Relaxed structures: Cs3RbPd2Te4

Hydrostatic pressure was applied to Cs3RbPd2Te4. The atoms and the lattice relaxed at each pressure.

Cs3RbPd2Te4 (C2), relaxed in LDA (VASP):
{"group": "C2", "cell": {"a": 8.985, "b": 10.819, "c": 8.023, "beta": 116.59}, "sites": [["Cs", "2a", 0, 0.3003, 0], ["Cs", "2b", 0, 0.3084, 0.5], ["Cs", "2b", 0, 0.6969, 0.5], ["Pd", "4c", 0.0047, 0.9998, 0.2525], ["Rb", "2a", 0, 0.697, 0], ["Te", "4c", 0.2101, 0.9946, 0.1007], ["Te", "4c", 0.2112, 0.0043, 0.6105]]}

Cs3RbPd2Te4 (C2), relaxed in rev-vdW-DF2 (CP2K):
{"group": "C2", "cell": {"a": 9.291, "b": 11.155, "c": 8.26, "beta": 116.48}, "sites": [["Cs", "2a", 0, 0.2972, 0], ["Cs", "2b", 0, 0.3045, 0.5], ["Cs", "2b", 0, 0.7007, 0.5], ["Pd", "4c", 0.0042, 0.9996, 0.2522], ["Rb", "2a", 0, 0.7004, 0], ["Te", "4c", 0.212, 0.9947, 0.1019], ["Te", "4c", 0.2134, 0.0043, 0.6114]]}

Cs3RbPd2Te4 (C2), at 1 GPa, relaxed in r2SCAN (our DFT code):
{"group": "C2", "cell": {"a": 9.177, "b": 11.003, "c": 8.105, "beta": 116.28}, "sites": [["Cs", "2a", 0, 0.2998, 0], ["Cs", "2b", 0, 0.3077, 0.5], ["Cs", "2b", 0, 0.6983, 0.5], ["Pd", "4c", 0.0038, 0.9998, 0.2521], ["Rb", "2a", 0, 0.6966, 0], ["Te", "4c", 0.2091, 0.9944, 0.1008], ["Te", "4c", 0.2107, 0.0047, 0.6097]]}

Cs3RbPd2Te4 (C2), at 1 GPa, relaxed in PBEsol (our DFT code):
{"group": "C2", "cell": {"a": 8.954, "b": 10.849, "c": 8.058, "beta": 116.8}, "sites": [["Cs", "2a", 0, 0.2998, 0], ["Cs", "2b", 0, 0.3072, 0.5], ["Cs", "2b", 0, 0.6976, 0.5], ["Pd", "4c", 0.0046, 0.9998, 0.2524], ["Rb", "2a", 0, 0.6978, 0], ["Te", "4c", 0.2118, 0.995, 0.1017], ["Te", "4c", 0.2129, 0.0039, 0.6111]]}

Cs3RbPd2Te4 (C2), at 1 GPa, relaxed in LDA (VASP):
{"group": "C2", "cell": {"a": 8.858, "b": 10.682, "c": 7.974, "beta": 116.82}, "sites": [["Cs", "2a", 0, 0.2993, 0], ["Cs", "2b", 0, 0.3081, 0.5], ["Cs", "2b", 0, 0.6975, 0.5], ["Pd", "4c", 0.0053, 0.9999, 0.2528], ["Rb", "2a", 0, 0.6974, 0], ["Te", "4c", 0.2135, 0.9944, 0.1019], ["Te", "4c", 0.2146, 0.0046, 0.6127]]}

Cs3RbPd2Te4 (C2), at 1 GPa, relaxed in rev-vdW-DF2 (CP2K):
{"group": "C2", "cell": {"a": 9.134, "b": 11.002, "c": 8.191, "beta": 116.72}, "sites": [["Cs", "2a", 0, 0.296, 0], ["Cs", "2b", 0, 0.304, 0.5], ["Cs", "2b", 0, 0.7015, 0.5], ["Pd", "4c", 0.0048, 0.9997, 0.2526], ["Rb", "2a", 0, 0.7007, 0], ["Te", "4c", 0.216, 0.9946, 0.1033], ["Te", "4c", 0.2175, 0.0046, 0.614]]}

Cs3RbPd2Te4 (C2), at 2 GPa, relaxed in r2SCAN (our DFT code):
{"group": "C2", "cell": {"a": 9.051, "b": 10.868, "c": 8.05, "beta": 116.48}, "sites": [["Cs", "2a", 0, 0.2989, 0], ["Cs", "2b", 0, 0.3073, 0.5], ["Cs", "2b", 0, 0.6989, 0.5], ["Pd", "4c", 0.0043, 0.9998, 0.2524], ["Rb", "2a", 0, 0.697, 0], ["Te", "4c", 0.2122, 0.9943, 0.1019], ["Te", "4c", 0.2139, 0.0049, 0.6117]]}

Cs3RbPd2Te4 (C2), at 2 GPa, relaxed in PBEsol (our DFT code):
{"group": "C2", "cell": {"a": 8.828, "b": 10.724, "c": 8.009, "beta": 117.04}, "sites": [["Cs", "2a", 0, 0.2986, 0], ["Cs", "2b", 0, 0.3066, 0.5], ["Cs", "2b", 0, 0.6984, 0.5], ["Pd", "4c", 0.0052, 0.9999, 0.2528], ["Rb", "2a", 0, 0.6984, 0], ["Te", "4c", 0.2152, 0.9949, 0.1028], ["Te", "4c", 0.2163, 0.0042, 0.6134]]}

Cs3RbPd2Te4 (C2), at 2 GPa, relaxed in LDA (VASP):
{"group": "C2", "cell": {"a": 8.746, "b": 10.575, "c": 7.931, "beta": 117.03}, "sites": [["Cs", "2a", 0, 0.2981, 0], ["Cs", "2b", 0, 0.3075, 0.5], ["Cs", "2b", 0, 0.6983, 0.5], ["Pd", "4c", 0.0059, 0.9999, 0.2532], ["Rb", "2a", 0, 0.6981, 0], ["Te", "4c", 0.2166, 0.9943, 0.1029], ["Te", "4c", 0.2178, 0.0048, 0.6148]]}

Cs3RbPd2Te4 (C2), at 2 GPa, relaxed in rev-vdW-DF2 (CP2K):
{"group": "C2", "cell": {"a": 9.0, "b": 10.883, "c": 8.132, "beta": 116.94}, "sites": [["Cs", "2a", 0, 0.2947, 0], ["Cs", "2b", 0, 0.3032, 0.5], ["Cs", "2b", 0, 0.7024, 0.5], ["Pd", "4c", 0.0054, 0.9997, 0.2529], ["Rb", "2a", 0, 0.7016, 0], ["Te", "4c", 0.2195, 0.9946, 0.1046], ["Te", "4c", 0.2211, 0.0048, 0.6163]]}

Cs3RbPd2Te4 (C2), at 4 GPa, relaxed in r2SCAN (our DFT code):
{"group": "C2", "cell": {"a": 8.841, "b": 10.669, "c": 7.959, "beta": 116.82}, "sites": [["Cs", "2a", 0, 0.2968, 0], ["Cs", "2b", 0, 0.306, 0.5], ["Cs", "2b", 0, 0.7003, 0.5], ["Pd", "4c", 0.0052, 0.9998, 0.2529], ["Rb", "2a", 0, 0.6986, 0], ["Te", "4c", 0.2176, 0.9941, 0.1038], ["Te", "4c", 0.2194, 0.0052, 0.6152]]}

Cs3RbPd2Te4 (C2), at 4 GPa, relaxed in PBEsol (our DFT code):
{"group": "C2", "cell": {"a": 8.606, "b": 10.551, "c": 7.924, "beta": 117.47}, "sites": [["Cs", "2a", 0, 0.2957, 0], ["Cs", "2b", 0, 0.3047, 0.5], ["Cs", "2b", 0, 0.7005, 0.5], ["Pd", "4c", 0.0064, 0, 0.2535], ["Rb", "2a", 0, 0.7007, 0], ["Te", "4c", 0.2216, 0.9948, 0.1051], ["Te", "4c", 0.2228, 0.0045, 0.6176]]}

Cs3RbPd2Te4 (C2), at 4 GPa, relaxed in LDA (VASP):
{"group": "C2", "cell": {"a": 8.548, "b": 10.424, "c": 7.854, "beta": 117.41}, "sites": [["Cs", "2a", 0, 0.2954, 0], ["Cs", "2b", 0, 0.3055, 0.5], ["Cs", "2b", 0, 0.7003, 0.5], ["Pd", "4c", 0.0071, 0.9999, 0.2538], ["Rb", "2a", 0, 0.7004, 0], ["Te", "4c", 0.2223, 0.9942, 0.1049], ["Te", "4c", 0.2237, 0.005, 0.6186]]}

Cs3RbPd2Te4 (C2), at 4 GPa, relaxed in rev-vdW-DF2 (CP2K):
{"group": "C2", "cell": {"a": 8.775, "b": 10.714, "c": 8.032, "beta": 117.31}, "sites": [["Cs", "2a", 0, 0.2919, 0], ["Cs", "2b", 0, 0.3011, 0.5], ["Cs", "2b", 0, 0.7046, 0.5], ["Pd", "4c", 0.0065, 0.9996, 0.2536], ["Rb", "2a", 0, 0.704, 0], ["Te", "4c", 0.2257, 0.9946, 0.1068], ["Te", "4c", 0.2275, 0.005, 0.6204]]}
